Relaxed structures: Ru3Rh2Co2

In Ru3Rh2Co2, every Rh atom was replaced by Ni or Ir. Each began in the structure of Ru3Rh2Co2, and the atoms and the lattice relaxed within its symmetry.

Ru3Ni2Co2 (R-3m), held on the lattice of Ru3Rh2Co2, spin-polarized, relaxed in PBEsol:
{"group": "R-3m", "cell": {"a": 2.633, "c": 44.42}, "sites": [["Co", "6c", 0, 0, 0.0683], ["Ni", "6c", 0, 0, 0.3565], ["Ru", "3b", 0, 0, 0.5], ["Ru", "6c", 0, 0, 0.2167]]}
